Relaxed structures: TiW2Mn

The amount of Mo in TiW2Mn was varied, by putting it in place of one Mn atom in cells of 32 and 16 atoms. In each cell the atoms and the lattice relaxed.

TiW2Mn (P4/nmm), relaxed in vdW-DF2 (VASP):
{"group": "P4/nmm", "origin": 2, "cell": {"a": 4.441, "c": 6.314}, "sites": [["Mn", "2b", 0.25, 0.75, 0.5], ["Ti", "2c", 0.25, 0.25, 0.7307], ["W", "2a", 0.25, 0.75, 0], ["W", "2c", 0.25, 0.25, 0.2567]]}

Mo substituting for Mn in TiW2Mn (P4/nmm), 12.5% Mo, relaxed in r2SCAN (VASP):
{"group": "I-4m2", "cell": {"a": 8.718, "c": 12.405}, "sites": [["Mn", "2b", 0, 0, 0.5], ["Mn", "4f", 0, 0.5, 0.5], ["Mn", "8g", 0.2482, 0.2482, 0.5], ["Mo", "2a", 0, 0, 0], ["Ti", "8i", 0, 0.2497, 0.6151], ["Ti", "8i", 0, 0.2546, 0.1175], ["W", "2c", 0, 0.5, 0.25], ["W", "2d", 0, 0.5, 0.75], ["W", "4e", 0, 0, 0.251], ["W", "8h", 0.2499, 0.2501, 0.75], ["W", "8i", 0, 0.2492, 0.379], ["W", "8i", 0, 0.2523, 0.8772]]}

Mo substituting for Mn in TiW2Mn (P4/nmm), 12.5% Mo, relaxed in PBEsol (VASP):
{"group": "I-4m2", "cell": {"a": 8.666, "c": 12.294}, "sites": [["Mn", "2b", 0, 0, 0.5], ["Mn", "4f", 0, 0.5, 0], ["Mn", "8g", 0.2484, 0.2484, 0.5], ["Mo", "2a", 0, 0, 0], ["Ti", "8i", 0, 0.2496, 0.6161], ["Ti", "8i", 0, 0.2542, 0.1184], ["W", "2c", 0, 0.5, 0.25], ["W", "2d", 0, 0.5, 0.75], ["W", "4e", 0, 0, 0.2512], ["W", "8h", 0.25, 0.25, 0.75], ["W", "8i", 0, 0.2493, 0.3792], ["W", "8i", 0, 0.2523, 0.8773]]}

Mo substituting for Mn in TiW2Mn (P4/nmm), 12.5% Mo, relaxed in vdW-DF2 (VASP):
{"group": "I-4m2", "cell": {"a": 8.913, "c": 12.668}, "sites": [["Mn", "2b", 0, 0, 0.5], ["Mn", "4f", 0, 0.5, 0], ["Mn", "8g", 0.2483, 0.2483, 0.5], ["Mo", "2a", 0, 0, 0], ["Ti", "8i", 0, 0.2497, 0.6151], ["Ti", "8i", 0, 0.2547, 0.1175], ["W", "2c", 0, 0.5, 0.25], ["W", "2d", 0, 0.5, 0.75], ["W", "4e", 0, 0, 0.2511], ["W", "8h", 0.2499, 0.2501, 0.75], ["W", "8i", 0, 0.2491, 0.3786], ["W", "8i", 0, 0.2523, 0.8768]]}

Mo substituting for Mn in TiW2Mn (P4/nmm), 25% Mo, relaxed in r2SCAN (VASP):
{"group": "I-42m", "cell": {"a": 6.188, "c": 12.437}, "sites": [["Mn", "2b", 0, 0, 0.5], ["Mn", "4c", 0, 0.5, 0], ["Mo", "2a", 0, 0, 0], ["Ti", "8i", 0.2456, 0.2456, 0.6172], ["W", "4d", 0, 0.5, 0.25], ["W", "4e", 0, 0, 0.2505], ["W", "8i", 0.2488, 0.2488, 0.3777]]}

Mo substituting for Mn in TiW2Mn (P4/nmm), 25% Mo, relaxed in PBEsol (VASP):
{"group": "I-42m", "cell": {"a": 6.147, "c": 12.345}, "sites": [["Mn", "2b", 0, 0, 0.5], ["Mn", "4c", 0, 0.5, 0], ["Mo", "2a", 0, 0, 0], ["Ti", "8i", 0.2463, 0.2463, 0.618], ["W", "4d", 0, 0.5, 0.25], ["W", "4e", 0, 0, 0.2505], ["W", "8i", 0.2487, 0.2487, 0.3778]]}

Mo substituting for Mn in TiW2Mn (P4/nmm), 25% Mo, relaxed in vdW-DF2 (VASP):
{"group": "I-42m", "cell": {"a": 6.325, "c": 12.713}, "sites": [["Mn", "2b", 0, 0, 0.5], ["Mn", "4c", 0, 0.5, 0], ["Mo", "2a", 0, 0, 0], ["Ti", "8i", 0.2455, 0.2455, 0.6172], ["W", "4d", 0, 0.5, 0.25], ["W", "4e", 0, 0, 0.2502], ["W", "8i", 0.2488, 0.2488, 0.3773]]}
